Relaxed structures: Si8C7Ge

One point defect at a time was put into Si8C7Ge: C vacancy (site 1 of 7); Si vacancy (site 4 of 8). The perfect cell has 32 atoms. Its lattice was held, and the atoms relaxed.

Si8C7Ge (Pm), relaxed in PBE (VASP):
{"group": "Pm", "cell": {"a": 5.56, "b": 3.151, "c": 10.573, "beta": 90.05}, "sites": [["C", "1a", 0.1706, 0, 0.5686], ["C", "1a", 0.1734, 0, 0.0552], ["C", "1a", 0.8374, 0, 0.8133], ["C", "1b", 0.331, 0.5, 0.8121], ["C", "1b", 0.335, 0.5, 0.3108], ["C", "1b", 0.658, 0.5, 0.5789], ["C", "1b", 0.6604, 0.5, 0.0469], ["Ge", "1a", 0.8395, 0, 0.3195], ["Si", "1a", 0.17, 0, 0.7516], ["Si", "1a", 0.2041, 0, 0.2385], ["Si", "1a", 0.8297, 0, 0.5322], ["Si", "1a", 0.8362, 0, 0.9961], ["Si", "1b", 0.3316, 0.5, 0.991], ["Si", "1b", 0.3346, 0.5, 0.5024], ["Si", "1b", 0.6259, 0.5, 0.2243], ["Si", "1b", 0.6627, 0.5, 0.7585]]}

A neutral C vacancy (site 1 of 7) in Si8C7Ge (Pm), 32-atom cell, relaxed in PBE (VASP):
31
Lattice="0 -6.3012 0 5.5598 -3.1506 -0.0024 -0.0046 3.1506 10.5729" pbc="T T T"
Si 3.713 -7.876 0.102
Si 0.879 -6.307 0.051
Si 3.652 -4.726 0.141
Si 0.879 -3.145 0.051
C 0.814 -3.126 1.96
C 3.676 -1.575 1.984
C 0.814 -0.025 1.96
C 3.573 -4.726 2.072
Si 1.833 -1.575 2.535
Si 4.535 -6.283 2.655
Si 1.686 -4.726 2.708
Si 4.535 -3.168 2.655
C 1.936 -1.575 4.428
C 4.641 -6.309 4.572
C 4.641 -3.143 4.572
Si 1.035 -3.228 4.781
Si 1.035 0.077 4.781
Si 3.724 -1.575 5.241
Si 3.782 -4.726 5.368
Ge 0.953 -3.24 7.068
Ge 0.953 0.089 7.068
C 3.697 -1.575 7.309
C 3.857 -4.726 7.38
Si 4.513 -6.339 8.074
Si 4.513 -3.113 8.074
Si 2.195 -4.726 8.222
Si 2.051 -1.575 8.152
C 4.576 -3.129 10.012
C 1.841 -1.575 10.042
C 4.576 -0.022 10.012
C 1.877 1.575 10.074

A neutral Si vacancy (site 4 of 8) in Si8C7Ge (Pm), 32-atom cell, relaxed in PBE (VASP):
31
Lattice="0 -6.3012 0 5.5598 -3.1506 -0.0024 -0.0046 3.1506 10.5729" pbc="T T T"
Si 3.739 -7.91 0.117
Si 0.928 -6.301 0.074
Si 3.739 -4.692 0.117
C 3.728 -4.716 1.992
C 3.728 -1.585 1.992
C 0.905 0 1.982
C 0.904 -3.151 2.427
Si 4.601 -6.301 2.627
Si 1.882 -4.737 2.564
Si 4.622 -3.151 2.642
Si 1.882 -1.564 2.564
C 1.933 -4.779 4.485
C 1.933 -1.523 4.485
C 4.557 -6.301 4.567
Si 0.937 -3.151 4.563
C 4.61 -3.151 4.584
Si 0.949 0 4.976
Si 3.69 -4.747 5.255
Si 3.69 -1.554 5.255
Ge 0.87 -3.151 6.949
C 3.679 -4.744 7.267
C 3.679 -1.557 7.267
Ge 0.874 0 7.269
Si 4.466 -6.301 8.049
Si 4.347 -3.151 8.052
Si 2.081 -4.637 8.232
Si 2.081 -1.664 8.232
C 4.27 -3.151 9.892
C 2.017 -1.741 10.029
C 4.637 0 9.976
C 2.017 1.741 10.029
